Relaxed structures: V6SnGe

In V6SnGe, one Sn atom in 4 was replaced by Ga or Sb. All runs used one cell of 32 atoms, in which the atoms and the lattice relaxed.

V6SnGe (Pm-3), relaxed in r2SCAN+SOC:
{"group": "Pm-3", "cell": {"a": 4.837}, "sites": [["Ge", "1b", 0.5, 0.5, 0.5], ["Sn", "1a", 0, 0, 0], ["V", "6f", 0, 0.5, 0.2625]]}

Ga substituting for Sn in V6SnGe (Pm-3), 1 in 4, relaxed in r2SCAN:
{"group": "Im-3", "cell": {"a": 9.632}, "sites": [["Ga", "2a", 0, 0, 0], ["Ge", "8c", 0.25, 0.25, 0.25], ["Sn", "6b", 0, 0, 0.5], ["V", "24g", 0, 0.2438, 0.1271], ["V", "24g", 0, 0.25, 0.3684]]}

Ga substituting for Sn in V6SnGe (Pm-3), 1 in 4, relaxed in PBEsol:
{"group": "Im-3", "cell": {"a": 9.565}, "sites": [["Ga", "2a", 0, 0, 0], ["Ge", "8c", 0.25, 0.25, 0.25], ["Sn", "6b", 0, 0, 0.5], ["V", "24g", 0, 0.2441, 0.1287], ["V", "24g", 0, 0.2499, 0.367]]}

Ga substituting for Sn in V6SnGe (Pm-3), 1 in 4, relaxed in r2SCAN+SOC:
{"group": "Im-3", "cell": {"a": 9.63}, "sites": [["Ga", "2a", 0, 0, 0], ["Ge", "8c", 0.25, 0.25, 0.25], ["Sn", "6b", 0, 0, 0.5], ["V", "24g", 0, 0.2437, 0.1267], ["V", "24g", 0, 0.25, 0.3686]]}

Ga substituting for Sn in V6SnGe (Pm-3), 1 in 4, relaxed in HSE06:
{"group": "Im-3", "cell": {"a": 9.59}, "sites": [["Ga", "2a", 0, 0, 0], ["Ge", "8c", 0.25, 0.25, 0.25], ["Sn", "6b", 0, 0, 0.5], ["V", "24g", 0, 0.2433, 0.1264], ["V", "24g", 0, 0.25, 0.3703]]}

Sb substituting for Sn in V6SnGe (Pm-3), 1 in 4, relaxed in r2SCAN:
{"group": "Im-3", "cell": {"a": 9.671}, "sites": [["Ge", "8c", 0.25, 0.25, 0.25], ["Sb", "2a", 0, 0, 0], ["Sn", "6b", 0, 0, 0.5], ["V", "24g", 0, 0.2492, 0.131], ["V", "24g", 0, 0.2501, 0.3697]]}

Sb substituting for Sn in V6SnGe (Pm-3), 1 in 4, relaxed in PBEsol:
{"group": "Im-3", "cell": {"a": 9.604}, "sites": [["Ge", "8c", 0.25, 0.25, 0.25], ["Sb", "2a", 0, 0, 0], ["Sn", "6b", 0, 0, 0.5], ["V", "24g", 0, 0.2491, 0.1321], ["V", "24g", 0, 0.2501, 0.3686]]}

Sb substituting for Sn in V6SnGe (Pm-3), 1 in 4, relaxed in r2SCAN+SOC:
{"group": "Im-3", "cell": {"a": 9.669}, "sites": [["Ge", "8c", 0.25, 0.25, 0.25], ["Sb", "2a", 0, 0, 0], ["Sn", "6b", 0, 0, 0.5], ["V", "24g", 0, 0.2492, 0.1311], ["V", "24g", 0, 0.2501, 0.3696]]}

Sb substituting for Sn in V6SnGe (Pm-3), 1 in 4, relaxed in HSE06:
{"group": "Im-3", "cell": {"a": 9.629}, "sites": [["Ge", "8c", 0.25, 0.25, 0.25], ["Sb", "2a", 0, 0, 0], ["Sn", "6b", 0, 0, 0.5], ["V", "24g", 0, 0.249, 0.1288], ["V", "24g", 0, 0.2503, 0.3716]]}
